Relaxed structures: La2Pt3InGa4

One point defect at a time was put into La2Pt3InGa4: Ga-on-La antisite; In-on-La antisite; Pt interstitial. The perfect cell has 30 atoms. Its lattice was held, and the atoms relaxed.

La2Pt3InGa4 (P-4m2), relaxed in r2SCAN:
{"group": "P-4m2", "cell": {"a": 4.348, "c": 10.739}, "sites": [["Ga", "1c", 0.5, 0.5, 0.5], ["Ga", "1d", 0, 0, 0.5], ["Ga", "2g", 0, 0.5, 0.1455], ["In", "1b", 0.5, 0.5, 0], ["La", "2g", 0, 0.5, 0.7391], ["Pt", "1a", 0, 0, 0], ["Pt", "2g", 0, 0.5, 0.3762]]}

La2Pt3InGa4 (P-4m2), relaxed in PBEsol:
{"group": "P-4m2", "cell": {"a": 4.305, "c": 10.71}, "sites": [["Ga", "1c", 0.5, 0.5, 0.5], ["Ga", "1d", 0, 0, 0.5], ["Ga", "2g", 0, 0.5, 0.1455], ["In", "1b", 0.5, 0.5, 0], ["La", "2g", 0, 0.5, 0.7387], ["Pt", "1a", 0, 0, 0], ["Pt", "2g", 0, 0.5, 0.3751]]}

A neutral Ga-on-La antisite in La2Pt3InGa4 (P-4m2), 30-atom cell, relaxed in r2SCAN:
30
Lattice="4.3484 4.3484 0 -8.6969 4.3484 0 0 0 10.7395" pbc="T T T"
In -2.156 2.157 0.018
In 2.156 2.191 0.018
Ga -2.168 4.341 1.534
Ga -6.529 4.356 1.534
Ga 2.174 4.348 1.583
La -4.352 6.528 2.782
La 0.004 6.517 2.782
Ga 0 2.174 3.158
Pt -2.108 4.285 4.011
Pt -6.589 4.412 4.011
Pt 2.174 4.348 4.057
Ga -4.348 4.348 5.287
Ga -2.174 6.523 5.294
Ga -0.024 0.019 5.405
Ga -2.152 2.159 5.408
Ga 2.152 2.189 5.408
Ga 0.024 4.329 5.405
Pt -4.379 2.208 6.661
Pt 0 2.174 6.747
Pt -4.318 6.489 6.661
La -6.526 4.338 7.921
La -2.171 4.359 7.921
La 2.174 4.348 7.959
Ga -4.329 2.209 9.15
Ga 0 2.174 9.2
Ga -4.368 6.488 9.15
Pt -4.348 4.348 10.702
Pt -0.019 4.393 10.677
In -2.174 6.523 10.709
Pt -4.329 8.652 10.677

A neutral Ga-on-La antisite in La2Pt3InGa4 (P-4m2), 30-atom cell, relaxed in PBEsol:
30
Lattice="4.3045 4.3045 0 -8.6091 4.3045 0 0 0 10.7099" pbc="T T T"
In -2.145 2.131 0.014
In 2.145 2.173 0.014
Ga -6.475 4.314 1.534
Ga -2.135 4.295 1.534
Ga 2.152 4.305 1.595
La -4.305 2.152 2.785
La -4.304 6.457 2.785
Ga 0 2.152 3.035
Pt -2.093 4.246 3.991
Pt 2.152 4.305 4.048
Pt -6.516 4.363 3.991
Ga -4.305 4.305 5.28
Ga -2.152 6.457 5.28
Ga -0.017 0.021 5.389
Ga -2.132 2.143 5.391
Ga 2.132 2.162 5.391
Ga 0.017 4.284 5.389
Pt -4.338 2.184 6.659
Pt 0 2.152 6.742
Pt -4.271 6.425 6.659
La -6.459 4.297 7.901
La -2.15 4.312 7.901
La 2.152 4.305 7.926
Ga -4.29 2.177 9.127
Ga -4.319 6.432 9.127
Ga 0 2.152 9.181
Pt -4.305 4.305 10.679
Pt -0.003 4.341 10.665
In -2.152 6.457 10.684
Pt -4.301 8.573 10.665

A neutral In-on-La antisite in La2Pt3InGa4 (P-4m2), 30-atom cell, relaxed in r2SCAN:
30
Lattice="4.3484 4.3484 0 -8.6969 4.3484 0 0 0 10.7395" pbc="T T T"
In -2.201 2.183 -0.001
In -6.496 6.514 -0.001
Ga -6.503 4.341 1.548
Ga 2.174 4.348 1.544
Ga -2.194 4.355 1.548
La -4.361 6.545 2.795
La 0.012 6.5 2.795
In 0 2.174 3.015
Pt -2.077 4.256 4.019
Pt 2.174 4.348 4.036
Pt -6.619 4.441 4.019
Ga -4.348 4.348 5.271
Ga -2.174 6.523 5.28
Ga -0.04 0.023 5.434
Ga -2.151 2.143 5.433
Ga 2.151 2.206 5.433
Ga 0.04 4.325 5.434
Pt -4.381 2.211 6.651
Pt -4.316 6.486 6.651
Pt 0 2.174 6.783
La -6.525 4.345 7.919
La -2.172 4.352 7.919
La 2.174 4.348 7.986
Ga -4.35 2.204 9.132
Ga -4.346 6.493 9.132
Ga 0 2.174 9.235
Pt -4.348 4.348 10.705
Pt -0.031 4.385 10.703
In -2.174 6.523 10.712
Pt -4.318 8.66 10.703

A neutral In-on-La antisite in La2Pt3InGa4 (P-4m2), 30-atom cell, relaxed in PBEsol:
30
Lattice="4.3045 4.3045 0 -8.6091 4.3045 0 0 0 10.7099" pbc="T T T"
Ga -6.431 4.293 1.548
Ga -2.178 4.317 1.548
Ga 2.152 4.305 1.548
La 0.011 6.432 2.795
La -4.315 6.482 2.795
In 0 2.152 2.94
Pt -2.058 4.211 4
Pt 2.152 4.305 4.021
Pt -6.551 4.398 4
Ga -4.305 4.305 5.252
Ga -2.152 6.457 5.258
Ga -0.037 0.027 5.42
Ga -2.127 2.121 5.42
Ga 2.127 2.183 5.42
Ga 0.037 4.277 5.42
Pt -4.342 2.19 6.643
Pt -4.267 6.419 6.643
Pt 0 2.152 6.785
La -6.459 4.305 7.895
La -2.15 4.304 7.895
La 2.152 4.305 7.959
Ga -4.31 2.176 9.105
Ga -4.299 6.433 9.105
Ga 0 2.152 9.221
In -2.188 2.161 10.707
Pt -4.305 4.305 10.675
Pt -0.026 4.34 10.685
In -6.421 6.448 10.707
In -2.152 6.457 10.682
Pt -4.278 8.574 10.685

A neutral Pt interstitial in La2Pt3InGa4 (P-4m2), 30-atom cell, relaxed in r2SCAN:
31
Lattice="4.3484 4.3484 0 -8.6969 4.3484 0 0 0 10.7395" pbc="T T T"
Pt 0 4.278 0.289
Ga -6.523 4.278 1.301
Ga -2.218 4.216 1.664
Ga 2.218 4.341 1.664
La -4.348 6.453 2.681
La 0.026 2.149 2.768
La -0.026 6.408 2.768
Pt -6.523 4.278 3.734
Pt 2.189 4.221 4.131
Pt -2.189 4.335 4.131
Ga -4.5 4.293 5.192
Ga -4.196 8.612 5.192
Ga -2.174 2.104 5.294
Ga -6.479 6.317 5.257
Ga -2.218 6.588 5.257
Ga 0 4.278 5.414
Pt 0.058 2.016 6.591
Pt -4.348 6.453 6.632
Pt -0.058 6.54 6.591
La 2.615 4.231 7.747
La -2.615 4.326 7.747
La -6.523 4.278 7.985
Pt 0 4.278 8.207
Ga 0.046 2.018 9.167
Ga -4.348 6.453 9.205
Ga -0.046 6.538 9.167
In -2.174 2.104 10.714
In 2.17 2.271 10.721
Pt -4.278 4.251 10.674
Pt 4.278 4.306 10.674
In -2.17 6.286 10.721

A neutral Pt interstitial in La2Pt3InGa4 (P-4m2), 30-atom cell, relaxed in PBEsol:
31
Lattice="4.3045 4.3045 0 -8.6091 4.3045 0 0 0 10.7099" pbc="T T T"
Pt 0 4.235 0.306
Ga -6.457 4.235 1.299
Ga -2.215 4.169 1.655
Ga 2.215 4.301 1.655
La -4.305 6.387 2.692
La 0.026 2.135 2.762
La -0.026 6.335 2.762
Pt -6.457 4.235 3.717
Pt 2.171 4.181 4.103
Pt -2.171 4.289 4.103
Ga -8.462 4.235 5.184
Ga -4.452 4.235 5.184
Ga -6.424 6.257 5.243
Ga -2.185 6.517 5.243
Ga -2.152 2.083 5.286
Ga 0 4.235 5.384
Pt 0.055 2.019 6.595
Pt -4.305 6.387 6.606
Pt -0.055 6.451 6.595
La 2.583 4.186 7.708
La -2.583 4.284 7.708
La -6.457 4.235 7.942
Pt 0 4.235 8.244
Ga 0.054 1.959 9.141
Ga -4.358 2.207 9.141
Ga -4.305 6.387 9.153
In -2.152 2.083 10.671
In 2.158 2.243 10.687
Pt -4.242 4.228 10.651
Pt 4.242 4.242 10.651
In -2.158 6.227 10.687
